Relaxed structures: Mn3Co4Al

The Al and Mn atoms of Mn3Co4Al were arranged in different patterns on the sites that they share. All patterns used one cell of 16 atoms with 8 of these sites, and the atoms and the lattice relaxed.

Mn3Co4Al (Fmmm), spin-polarized, relaxed in r2SCAN (VASP):
{"group": "Fmmm", "cell": {"a": 5.657, "b": 5.661, "c": 11.383}, "sites": [["Al", "4b", 0, 0, 0.5], ["Co", "16j", 0.25, 0.25, 0.1277], ["Mn", "4a", 0, 0, 0], ["Mn", "8i", 0, 0, 0.2508]]}

Mn3Co4Al (Fmmm), spin-polarized, relaxed in PBEsol (VASP):
{"group": "Fmmm", "cell": {"a": 5.606, "b": 5.607, "c": 11.294}, "sites": [["Al", "4b", 0, 0, 0.5], ["Co", "16j", 0.25, 0.25, 0.1289], ["Mn", "4a", 0, 0, 0], ["Mn", "8i", 0, 0, 0.2506]]}

Mn3Co4Al (Cmcm), spin-polarized, relaxed in PBEsol (VASP):
{"group": "Cmcm", "cell": {"a": 5.626, "b": 11.235, "c": 5.609}, "sites": [["Al", "4c", 0, 0.3764, 0.25], ["Co", "8d", 0.25, 0.25, 0], ["Co", "8e", 0.2417, 0, 0], ["Mn", "4c", 0, 0.1261, 0.75], ["Mn", "4c", 0, 0.1268, 0.25], ["Mn", "4c", 0, 0.3765, 0.75]]}

Mn3Co4Al (Cmmm), Cmmm order with 42% unlike pairs, spin-polarized, relaxed in PBEsol (VASP):
{"group": "Cmmm", "cell": {"a": 5.604, "b": 11.277, "c": 5.619}, "sites": [["Al", "4j", 0, 0.3734, 0.5], ["Co", "8m", 0.25, 0.25, 0.2419], ["Co", "8o", 0.245, 0, 0.2457], ["Mn", "4i", 0, 0.1251, 0], ["Mn", "4i", 0, 0.3759, 0], ["Mn", "4j", 0, 0.1265, 0.5]]}

Mn3Co4Al (Cmmm), Cmmm order with 33% unlike pairs, spin-polarized, relaxed in r2SCAN (VASP):
{"group": "Cmmm", "cell": {"a": 5.668, "b": 11.333, "c": 2.846}, "sites": [["Al", "2a", 0, 0, 0], ["Co", "8q", 0.2465, 0.374, 0.5], ["Mn", "2b", 0, 0.5, 0], ["Mn", "4i", 0, 0.2477, 0]]}

Mn3Co4Al (Cmmm), Cmmm order with 33% unlike pairs, spin-polarized, relaxed in PBEsol (VASP):
{"group": "Cmmm", "cell": {"a": 5.604, "b": 11.208, "c": 2.829}, "sites": [["Al", "2a", 0, 0, 0], ["Co", "8q", 0.2446, 0.3726, 0.5], ["Mn", "2b", 0, 0.5, 0], ["Mn", "4i", 0, 0.2475, 0]]}
